Relaxed structures: CaLa2Bi9

One point defect at a time was put into CaLa2Bi9: Bi vacancy (site 1 of 4); H interstitial. The perfect cell has 24 atoms. Its lattice was held, and the atoms relaxed.

CaLa2Bi9 (P4/mmm), relaxed in r2SCAN:
{"group": "P4/mmm", "cell": {"a": 4.87, "c": 15.808}, "sites": [["Bi", "1c", 0.5, 0.5, 0], ["Bi", "2e", 0, 0.5, 0.5], ["Bi", "2h", 0.5, 0.5, 0.3304], ["Bi", "4i", 0, 0.5, 0.1649], ["Ca", "1a", 0, 0, 0], ["La", "2g", 0, 0, 0.3366]]}

CaLa2Bi9 (P4/mmm), relaxed in PBEsol:
{"group": "P4/mmm", "cell": {"a": 4.854, "c": 15.279}, "sites": [["Bi", "1c", 0.5, 0.5, 0], ["Bi", "2e", 0, 0.5, 0.5], ["Bi", "2h", 0.5, 0.5, 0.331], ["Bi", "4i", 0, 0.5, 0.1652], ["Ca", "1a", 0, 0, 0], ["La", "2g", 0, 0, 0.3354]]}

CaLa2Bi9 (P4/mmm), relaxed in r2SCAN+rVV10:
{"group": "P4/mmm", "cell": {"a": 4.847, "c": 15.664}, "sites": [["Bi", "1c", 0.5, 0.5, 0], ["Bi", "2e", 0, 0.5, 0.5], ["Bi", "2h", 0.5, 0.5, 0.3309], ["Bi", "4i", 0, 0.5, 0.1648], ["Ca", "1a", 0, 0, 0], ["La", "2g", 0, 0, 0.336]]}

A neutral Bi vacancy (site 1 of 4) in CaLa2Bi9 (P4/mmm), 24-atom cell, relaxed in r2SCAN:
{"group": "I4/mmm", "cell": {"a": 6.887, "c": 31.617}, "sites": [["Bi", "2b", 0, 0, 0.5], ["Bi", "4e", 0, 0, 0.1672], ["Bi", "4e", 0, 0, 0.3319], ["Bi", "8f", 0.25, 0.25, 0.25], ["Bi", "16m", 0.2452, 0.2452, 0.0799], ["Ca", "4c", 0, 0.5, 0], ["La", "8g", 0, 0.5, 0.1631]]}

A neutral Bi vacancy (site 1 of 4) in CaLa2Bi9 (P4/mmm), 24-atom cell, relaxed in PBEsol:
{"group": "I4/mmm", "cell": {"a": 6.865, "c": 30.558}, "sites": [["Bi", "2b", 0, 0, 0.5], ["Bi", "4e", 0, 0, 0.1665], ["Bi", "4e", 0, 0, 0.3335], ["Bi", "8f", 0.25, 0.25, 0.25], ["Bi", "16m", 0.246, 0.246, 0.081], ["Ca", "4c", 0, 0.5, 0], ["La", "8g", 0, 0.5, 0.1655]]}

A neutral Bi vacancy (site 1 of 4) in CaLa2Bi9 (P4/mmm), 24-atom cell, relaxed in r2SCAN+rVV10:
{"group": "I4/mmm", "cell": {"a": 6.855, "c": 31.328}, "sites": [["Bi", "2b", 0, 0, 0.5], ["Bi", "4e", 0, 0, 0.167], ["Bi", "4e", 0, 0, 0.3324], ["Bi", "8f", 0.25, 0.25, 0.25], ["Bi", "16m", 0.2453, 0.2453, 0.08], ["Ca", "4c", 0, 0.5, 0], ["La", "8g", 0, 0.5, 0.1637]]}

A neutral H interstitial in CaLa2Bi9 (P4/mmm), 24-atom cell, relaxed in r2SCAN:
{"group": "I4mm", "cell": {"a": 6.887, "c": 31.617}, "sites": [["Bi", "4b", 0, 0.5, 0.0018], ["Bi", "4b", 0, 0.5, 0.1652], ["Bi", "4b", 0, 0.5, 0.3343], ["Bi", "8c", 0.2313, 0.2313, 0.9175], ["Bi", "8c", 0.2393, 0.2393, 0.5827], ["Bi", "8c", 0.243, 0.243, 0.2504], ["Ca", "2a", 0, 0, 0.007], ["Ca", "2a", 0, 0, 0.4867], ["H", "2a", 0, 0, 0.4118], ["La", "2a", 0, 0, 0.1673], ["La", "2a", 0, 0, 0.3395], ["La", "2a", 0, 0, 0.6717], ["La", "2a", 0, 0, 0.8269]]}

A neutral H interstitial in CaLa2Bi9 (P4/mmm), 24-atom cell, relaxed in PBEsol:
{"group": "I4mm", "cell": {"a": 6.865, "c": 30.558}, "sites": [["Bi", "4b", 0, 0.5, 0.0011], ["Bi", "4b", 0, 0.5, 0.1656], ["Bi", "4b", 0, 0.5, 0.334], ["Bi", "8c", 0.2365, 0.2365, 0.9175], ["Bi", "8c", 0.2444, 0.2444, 0.5828], ["Bi", "8c", 0.2458, 0.2458, 0.2501], ["Ca", "2a", 0, 0, 0.0065], ["Ca", "2a", 0, 0, 0.4913], ["H", "2a", 0, 0, 0.4133], ["La", "2a", 0, 0, 0.167], ["La", "2a", 0, 0, 0.3376], ["La", "2a", 0, 0, 0.6689], ["La", "2a", 0, 0, 0.8282]]}

A neutral H interstitial in CaLa2Bi9 (P4/mmm), 24-atom cell, relaxed in r2SCAN+rVV10:
{"group": "I4mm", "cell": {"a": 6.855, "c": 31.328}, "sites": [["Bi", "4b", 0, 0.5, 0.0014], ["Bi", "4b", 0, 0.5, 0.1653], ["Bi", "4b", 0, 0.5, 0.3343], ["Bi", "8c", 0.2327, 0.2327, 0.9176], ["Bi", "8c", 0.2406, 0.2406, 0.5826], ["Bi", "8c", 0.2436, 0.2436, 0.2504], ["Ca", "2a", 0, 0, 0.0069], ["Ca", "2a", 0, 0, 0.4881], ["H", "2a", 0, 0, 0.4122], ["La", "2a", 0, 0, 0.167], ["La", "2a", 0, 0, 0.3391], ["La", "2a", 0, 0, 0.6709], ["La", "2a", 0, 0, 0.8273]]}
